Relaxed structures: La2CN3Cl

In La2CN3Cl, one Cl atom in 4 was replaced by S, Se or Te. All runs used one cell of 28 atoms, in which the atoms and the lattice relaxed.

La2CN3Cl (Cmmm), relaxed in r2SCAN:
{"group": "Cmmm", "cell": {"a": 9.63, "b": 13.448, "c": 3.946}, "sites": [["C", "4e", 0.25, 0.25, 0], ["Cl", "4j", 0, 0.1227, 0.5], ["La", "4g", 0.2115, 0, 0], ["La", "4j", 0, 0.3619, 0.5], ["N", "4h", 0.156, 0.5, 0.5], ["N", "8p", 0.173, 0.3225, 0]]}

La2CN3Cl (Cmmm), relaxed in PBEsol:
{"group": "Cmmm", "cell": {"a": 9.511, "b": 13.318, "c": 3.911}, "sites": [["C", "4e", 0.25, 0.25, 0], ["Cl", "4j", 0, 0.1221, 0.5], ["La", "4g", 0.21, 0, 0], ["La", "4j", 0, 0.3621, 0.5], ["N", "4h", 0.1565, 0.5, 0.5], ["N", "8p", 0.1726, 0.3241, 0]]}

La2CN3Cl (Cmmm), relaxed in r2SCAN+rVV10:
{"group": "Cmmm", "cell": {"a": 9.573, "b": 13.407, "c": 3.927}, "sites": [["C", "4e", 0.25, 0.25, 0], ["Cl", "4j", 0, 0.1233, 0.5], ["La", "4g", 0.21, 0, 0], ["La", "4j", 0, 0.3618, 0.5], ["N", "4h", 0.1567, 0.5, 0.5], ["N", "8p", 0.173, 0.323, 0]]}

S substituting for Cl in La2CN3Cl (Cmmm), 1 in 4, spin-polarized, relaxed in r2SCAN:
{"group": "Amm2", "cell": {"a": 7.904, "b": 9.529, "c": 13.462}, "sites": [["C", "8f", 0.2497, 0.2488, 0.2494], ["Cl", "2a", 0, 0, 0.1204], ["Cl", "2a", 0, 0, 0.8755], ["Cl", "2b", 0.5, 0, 0.1322], ["La", "2a", 0, 0, 0.3575], ["La", "2a", 0, 0, 0.6386], ["La", "2b", 0.5, 0, 0.3602], ["La", "2b", 0.5, 0, 0.6488], ["La", "8f", 0.2559, 0.2087, 0.9971], ["N", "4d", 0, 0.1532, 0.4977], ["N", "4e", 0.5, 0.1515, 0.5027], ["N", "8f", 0.248, 0.1749, 0.6762], ["N", "8f", 0.2507, 0.1715, 0.3221], ["S", "2b", 0.5, 0, 0.8867]]}

S substituting for Cl in La2CN3Cl (Cmmm), 1 in 4, spin-polarized, relaxed in PBEsol:
{"group": "Amm2", "cell": {"a": 7.825, "b": 9.426, "c": 13.318}, "sites": [["C", "8f", 0.25, 0.249, 0.2494], ["Cl", "2a", 0, 0, 0.1202], ["Cl", "2a", 0, 0, 0.8762], ["Cl", "2b", 0.5, 0, 0.1312], ["La", "2a", 0, 0, 0.3582], ["La", "2a", 0, 0, 0.6382], ["La", "2b", 0.5, 0, 0.3609], ["La", "2b", 0.5, 0, 0.6477], ["La", "8f", 0.2554, 0.207, 0.9973], ["N", "4d", 0, 0.1541, 0.4977], ["N", "4e", 0.5, 0.1521, 0.5027], ["N", "8f", 0.248, 0.1745, 0.6746], ["N", "8f", 0.2509, 0.1713, 0.3238], ["S", "2b", 0.5, 0, 0.8863]]}

Se substituting for Cl in La2CN3Cl (Cmmm), 1 in 4, spin-polarized, relaxed in r2SCAN:
{"group": "Amm2", "cell": {"a": 7.939, "b": 9.548, "c": 13.508}, "sites": [["C", "8f", 0.2492, 0.2487, 0.2495], ["Cl", "2a", 0, 0, 0.1204], ["Cl", "2a", 0, 0, 0.8769], ["Cl", "2b", 0.5, 0, 0.1322], ["La", "2a", 0, 0, 0.357], ["La", "2a", 0, 0, 0.6406], ["La", "2b", 0.5, 0, 0.3593], ["La", "2b", 0.5, 0, 0.6465], ["La", "8f", 0.2546, 0.2112, 0.9981], ["N", "4d", 0, 0.1507, 0.4985], ["N", "4e", 0.5, 0.1514, 0.5017], ["N", "8f", 0.2478, 0.1751, 0.6765], ["N", "8f", 0.2495, 0.1714, 0.322], ["Se", "2b", 0.5, 0, 0.8827]]}

Se substituting for Cl in La2CN3Cl (Cmmm), 1 in 4, spin-polarized, relaxed in PBEsol (doubtful):
{"group": "Amm2", "cell": {"a": 7.841, "b": 9.463, "c": 13.357}, "sites": [["C", "8f", 0.2497, 0.2491, 0.2496], ["Cl", "2a", 0, 0, 0.1207], ["Cl", "2a", 0, 0, 0.8777], ["Cl", "2b", 0.5, 0, 0.1302], ["La", "2a", 0, 0, 0.3586], ["La", "2a", 0, 0, 0.6394], ["La", "2b", 0.5, 0, 0.36], ["La", "2b", 0.5, 0, 0.6446], ["La", "8f", 0.2533, 0.2092, 0.9983], ["N", "4d", 0, 0.1529, 0.4987], ["N", "4e", 0.5, 0.1519, 0.5016], ["N", "8f", 0.2482, 0.1744, 0.6751], ["N", "8f", 0.2498, 0.1712, 0.3236], ["Se", "2b", 0.5, 0, 0.8817]]}

Te substituting for Cl in La2CN3Cl (Cmmm), 1 in 4, spin-polarized, relaxed in r2SCAN:
{"group": "Amm2", "cell": {"a": 7.954, "b": 9.641, "c": 13.577}, "sites": [["C", "8f", 0.2481, 0.2484, 0.2495], ["Cl", "2a", 0, 0, 0.1216], ["Cl", "2a", 0, 0, 0.8794], ["Cl", "2b", 0.5, 0, 0.1313], ["La", "2a", 0, 0, 0.3591], ["La", "2a", 0, 0, 0.6416], ["La", "2b", 0.5, 0, 0.3583], ["La", "2b", 0.5, 0, 0.6382], ["La", "8f", 0.2495, 0.2142, 0.0002], ["N", "4d", 0, 0.1504, 0.5003], ["N", "4e", 0.5, 0.1518, 0.4997], ["N", "8f", 0.2474, 0.1713, 0.3214], ["N", "8f", 0.248, 0.1752, 0.6772], ["Te", "2b", 0.5, 0, 0.8771]]}

Te substituting for Cl in La2CN3Cl (Cmmm), 1 in 4, spin-polarized, relaxed in PBEsol:
{"group": "Amm2", "cell": {"a": 7.873, "b": 9.52, "c": 13.447}, "sites": [["C", "8f", 0.2489, 0.249, 0.2498], ["Cl", "2a", 0, 0, 0.1216], ["Cl", "2a", 0, 0, 0.8806], ["Cl", "2b", 0.5, 0, 0.1294], ["La", "2a", 0, 0, 0.3597], ["La", "2a", 0, 0, 0.6415], ["La", "2b", 0.5, 0, 0.3584], ["La", "2b", 0.5, 0, 0.6373], ["La", "8f", 0.2493, 0.2124, 0.0003], ["N", "4d", 0, 0.1509, 0.5005], ["N", "4e", 0.5, 0.1527, 0.4992], ["N", "8f", 0.2476, 0.1712, 0.3231], ["N", "8f", 0.2486, 0.1743, 0.6759], ["Te", "2b", 0.5, 0, 0.8759]]}

Te substituting for Cl in La2CN3Cl (Cmmm), 1 in 4, spin-polarized, relaxed in r2SCAN+rVV10:
{"group": "Amm2", "cell": {"a": 7.917, "b": 9.579, "c": 13.545}, "sites": [["C", "8f", 0.2482, 0.2484, 0.2495], ["Cl", "2a", 0, 0, 0.1222], ["Cl", "2a", 0, 0, 0.8791], ["Cl", "2b", 0.5, 0, 0.1312], ["La", "2a", 0, 0, 0.3593], ["La", "2a", 0, 0, 0.6419], ["La", "2b", 0.5, 0, 0.3582], ["La", "2b", 0.5, 0, 0.6378], ["La", "8f", 0.2491, 0.2126, 0.0004], ["N", "4d", 0, 0.1512, 0.5005], ["N", "4e", 0.5, 0.1526, 0.4995], ["N", "8f", 0.2473, 0.1715, 0.3219], ["N", "8f", 0.2481, 0.1753, 0.6768], ["Te", "2b", 0.5, 0, 0.8758]]}
